Relaxed structures: ZnO

Hydrostatic pressure was applied to ZnO. The atoms and the lattice relaxed at each pressure.

ZnO (F-43m), at 3 GPa, relaxed in r2SCAN (VASP):
{"group": "F-43m", "cell": {"a": 4.533}, "sites": [["O", "4d", 0.25, 0.25, 0.75], ["Zn", "4a", 0, 0, 0]]}

ZnO (F-43m), at 6 GPa, relaxed in r2SCAN (VASP):
{"group": "F-43m", "cell": {"a": 4.506}, "sites": [["O", "4d", 0.25, 0.25, 0.75], ["Zn", "4a", 0, 0, 0]]}

ZnO (F-43m), at 9 GPa, relaxed in PBEsol (Quantum ESPRESSO):
{"group": "F-43m", "cell": {"a": 4.469}, "sites": [["O", "4d", 0.25, 0.25, 0.75], ["Zn", "4a", 0, 0, 0]]}

ZnO (F-43m), at 9 GPa, relaxed in r2SCAN (VASP):
{"group": "F-43m", "cell": {"a": 4.482}, "sites": [["O", "4d", 0.25, 0.25, 0.75], ["Zn", "4a", 0, 0, 0]]}

ZnO (F-43m), at 12 GPa, relaxed in PBEsol (Quantum ESPRESSO):
{"group": "F-43m", "cell": {"a": 4.446}, "sites": [["O", "4d", 0.25, 0.25, 0.75], ["Zn", "4a", 0, 0, 0]]}

ZnO (F-43m), at 12 GPa, relaxed in r2SCAN (VASP):
{"group": "F-43m", "cell": {"a": 4.459}, "sites": [["O", "4d", 0.25, 0.25, 0.75], ["Zn", "4a", 0, 0, 0]]}
